Relaxed structures: PtPd

The amount of Pb in strained PtPd was varied, by putting it in place of one Pt atom in cells of 32, 16 and 8 atoms. In each cell the atoms and the lattice normal to the strained plane relaxed.

Pb substituting for Pt in PtPd (P4/mmm), under -0.5% of biaxial strain in the (001) plane, 6.25% Pb, relaxed in PBEsol (VASP):
{"group": "I4/mmm", "cell": {"a": 10.951, "c": 7.925}, "sites": [["Pb", "2a", 0, 0, 0], ["Pd", "16k", 0.1249, 0.3751, 0.25], ["Pd", "16m", 0.1261, 0.1261, 0.2542], ["Pt", "2b", 0, 0, 0.5], ["Pt", "4c", 0, 0.5, 0], ["Pt", "8h", 0.248, 0.248, 0], ["Pt", "8i", 0, 0.2537, 0], ["Pt", "8j", 0, 0.2514, 0.5]]}

Pb substituting for Pt in PtPd (P4/mmm), under -0.5% of biaxial strain in the (001) plane, 12.5% Pb, relaxed in PBEsol (VASP):
{"group": "I4/mmm", "cell": {"a": 7.744, "c": 8.024}, "sites": [["Pb", "2a", 0, 0, 0], ["Pd", "16n", 0, 0.2523, 0.2497], ["Pt", "2b", 0, 0, 0.5], ["Pt", "4c", 0, 0.5, 0], ["Pt", "8h", 0.2444, 0.2444, 0.5]]}

Pb substituting for Pt in PtPd (P4/mmm), under -0.5% of biaxial strain in the (001) plane, 25% Pb, relaxed in PBEsol (VASP):
{"group": "I4/mmm", "cell": {"a": 5.476, "c": 8.19}, "sites": [["Pb", "2a", 0, 0, 0], ["Pd", "8f", 0.25, 0.25, 0.25], ["Pt", "2b", 0, 0, 0.5], ["Pt", "4c", 0, 0.5, 0]]}
